Relaxed structures: Hf4TiAl3

Biaxial strain was applied to Hf4TiAl3 in the (001) plane. Positive strain is tensile. Indices refer to the conventional cell of the ordered crystal (Fmmm). The atoms and the rest of the lattice relaxed, so that the only stress is the imposed one.

Hf4TiAl3 (Fmmm), +1.5% biaxial strain in the (001) plane, relaxed in r2SCAN (VASP):
{"group": "Fmmm", "cell": {"a": 6.248, "b": 8.049, "c": 12.171}, "sites": [["Al", "4b", 0, 0, 0.5], ["Al", "8i", 0, 0, 0.2459], ["Hf", "16j", 0.25, 0.25, 0.1246], ["Ti", "4a", 0, 0, 0]]}

Hf4TiAl3 (Fmmm), +1.5% biaxial strain in the (001) plane, relaxed in PBEsol (VASP):
{"group": "Fmmm", "cell": {"a": 6.148, "b": 8.206, "c": 11.896}, "sites": [["Al", "4b", 0, 0, 0.5], ["Al", "8i", 0, 0, 0.2474], ["Hf", "16j", 0.25, 0.25, 0.1239], ["Ti", "4a", 0, 0, 0]]}

Hf4TiAl3 (Fmmm), +3% biaxial strain in the (001) plane, relaxed in r2SCAN (VASP):
{"group": "Fmmm", "cell": {"a": 6.341, "b": 8.167, "c": 11.998}, "sites": [["Al", "4b", 0, 0, 0.5], ["Al", "8i", 0, 0, 0.2466], ["Hf", "16j", 0.25, 0.25, 0.1241], ["Ti", "4a", 0, 0, 0]]}

Hf4TiAl3 (Fmmm), +3% biaxial strain in the (001) plane, relaxed in PBEsol (VASP):
{"group": "Fmmm", "cell": {"a": 6.239, "b": 8.328, "c": 11.761}, "sites": [["Al", "4b", 0, 0, 0.5], ["Al", "8i", 0, 0, 0.2481], ["Hf", "16j", 0.25, 0.25, 0.1236], ["Ti", "4a", 0, 0, 0]]}

Hf4TiAl3 (Fmmm), +4.5% biaxial strain in the (001) plane, relaxed in r2SCAN (VASP):
{"group": "Fmmm", "cell": {"a": 6.433, "b": 8.286, "c": 11.861}, "sites": [["Al", "4b", 0, 0, 0.5], ["Al", "8i", 0, 0, 0.2473], ["Hf", "16j", 0.25, 0.25, 0.1238], ["Ti", "4a", 0, 0, 0]]}

Hf4TiAl3 (Fmmm), +4.5% biaxial strain in the (001) plane, relaxed in PBEsol (VASP):
{"group": "Fmmm", "cell": {"a": 6.33, "b": 8.449, "c": 11.647}, "sites": [["Al", "4b", 0, 0, 0.5], ["Al", "8i", 0, 0, 0.2487], ["Hf", "16j", 0.25, 0.25, 0.1235], ["Ti", "4a", 0, 0, 0]]}

Hf4TiAl3 (Fmmm), +4.5% biaxial strain in the (001) plane, other dimensions held, relaxed in r2SCAN (VASP):
{"group": "Fmmm", "cell": {"a": 6.433, "b": 8.286, "c": 12.364}, "sites": [["Al", "4b", 0, 0, 0.5], ["Al", "8i", 0, 0, 0.2451], ["Hf", "16j", 0.25, 0.25, 0.1239], ["Ti", "4a", 0, 0, 0]]}

Hf4TiAl3 (Fmmm), +4.5% biaxial strain in the (001) plane, other dimensions held, relaxed in PBEsol (VASP):
{"group": "Fmmm", "cell": {"a": 6.33, "b": 8.449, "c": 12.081}, "sites": [["Al", "4b", 0, 0, 0.5], ["Al", "8i", 0, 0, 0.2469], ["Hf", "16j", 0.25, 0.25, 0.1233], ["Ti", "4a", 0, 0, 0]]}
